Relaxed structures: Co2PtNi2Al5

The Co and Ni atoms of Co2PtNi2Al5 were arranged in different patterns on the sites that they share. All patterns used one cell of 20 atoms with 8 of these sites, and the atoms and the lattice relaxed.

Co2PtNi2Al5 (P4mm), P4mm order with 9% unlike pairs, relaxed in r2SCAN (VASP):
{"group": "P4mm", "cell": {"a": 2.843, "c": 14.912}, "sites": [["Al", "1b", 0.5, 0.5, 0.109], ["Al", "1b", 0.5, 0.5, 0.3022], ["Al", "1b", 0.5, 0.5, 0.4914], ["Al", "1b", 0.5, 0.5, 0.6815], ["Al", "1b", 0.5, 0.5, 0.9155], ["Co", "1a", 0, 0, 0.3962], ["Co", "1a", 0, 0, 0.5873], ["Ni", "1a", 0, 0, 0.013], ["Ni", "1a", 0, 0, 0.2063], ["Pt", "1a", 0, 0, 0.7977]]}

Co2PtNi2Al5 (P4mm), P4mm order with 9% unlike pairs, relaxed in PBEsol (VASP):
{"group": "P4mm", "cell": {"a": 2.84, "c": 14.939}, "sites": [["Al", "1a", 0, 0, 0.1089], ["Al", "1a", 0, 0, 0.3025], ["Al", "1a", 0, 0, 0.4916], ["Al", "1a", 0, 0, 0.6815], ["Al", "1a", 0, 0, 0.9152], ["Co", "1b", 0.5, 0.5, 0.3962], ["Co", "1b", 0.5, 0.5, 0.5875], ["Ni", "1b", 0.5, 0.5, 0.0125], ["Ni", "1b", 0.5, 0.5, 0.206], ["Pt", "1b", 0.5, 0.5, 0.798]]}

Co2PtNi2Al5 (I4mm), spin-polarized, relaxed in PBEsol (VASP):
{"group": "I4mm", "cell": {"a": 4.018, "c": 29.944}, "sites": [["Al", "4b", 0, 0.5, 0.0537], ["Al", "4b", 0, 0.5, 0.1489], ["Al", "4b", 0, 0.5, 0.2442], ["Al", "4b", 0, 0.5, 0.34], ["Al", "4b", 0, 0.5, 0.4576], ["Co", "2a", 0, 0, 0.0048], ["Co", "2a", 0, 0, 0.197], ["Co", "2a", 0, 0, 0.2924], ["Co", "2a", 0, 0, 0.6017], ["Ni", "2a", 0, 0, 0.1016], ["Ni", "2a", 0, 0, 0.5074], ["Ni", "2a", 0, 0, 0.6956], ["Ni", "2a", 0, 0, 0.7913], ["Pt", "2a", 0, 0, 0.3938], ["Pt", "2a", 0, 0, 0.9035]]}

Co2PtNi2Al5 (P4mm), P4mm order with 27% unlike pairs, relaxed in r2SCAN (VASP):
{"group": "P4mm", "cell": {"a": 2.832, "c": 15.037}, "sites": [["Al", "1b", 0.5, 0.5, 0.1056], ["Al", "1b", 0.5, 0.5, 0.2988], ["Al", "1b", 0.5, 0.5, 0.4874], ["Al", "1b", 0.5, 0.5, 0.6815], ["Al", "1b", 0.5, 0.5, 0.9161], ["Co", "1a", 0, 0, 0.0106], ["Co", "1a", 0, 0, 0.3924], ["Ni", "1a", 0, 0, 0.2027], ["Ni", "1a", 0, 0, 0.5837], ["Pt", "1a", 0, 0, 0.7996]]}

Co2PtNi2Al5 (P4mm), P4mm order with 27% unlike pairs, relaxed in PBEsol (VASP):
{"group": "P4mm", "cell": {"a": 2.831, "c": 15.042}, "sites": [["Al", "1b", 0.5, 0.5, 0.1052], ["Al", "1b", 0.5, 0.5, 0.299], ["Al", "1b", 0.5, 0.5, 0.4874], ["Al", "1b", 0.5, 0.5, 0.6817], ["Al", "1b", 0.5, 0.5, 0.916], ["Co", "1a", 0, 0, 0.0101], ["Co", "1a", 0, 0, 0.3927], ["Ni", "1a", 0, 0, 0.2026], ["Ni", "1a", 0, 0, 0.5841], ["Pt", "1a", 0, 0, 0.7994]]}

Co2PtNi2Al5 (P4/mmm), relaxed in r2SCAN (VASP):
{"group": "P4/mmm", "cell": {"a": 2.838, "c": 14.978}, "sites": [["Al", "1c", 0.5, 0.5, 0], ["Al", "2h", 0.5, 0.5, 0.189], ["Al", "2h", 0.5, 0.5, 0.3828], ["Co", "2g", 0, 0, 0.0943], ["Ni", "2g", 0, 0, 0.2851], ["Pt", "1b", 0, 0, 0.5]]}

Co2PtNi2Al5 (P4/mmm), relaxed in PBEsol (VASP):
{"group": "P4/mmm", "cell": {"a": 2.837, "c": 14.986}, "sites": [["Al", "1c", 0.5, 0.5, 0], ["Al", "2h", 0.5, 0.5, 0.1889], ["Al", "2h", 0.5, 0.5, 0.383], ["Co", "2g", 0, 0, 0.0945], ["Ni", "2g", 0, 0, 0.2855], ["Pt", "1b", 0, 0, 0.5]]}
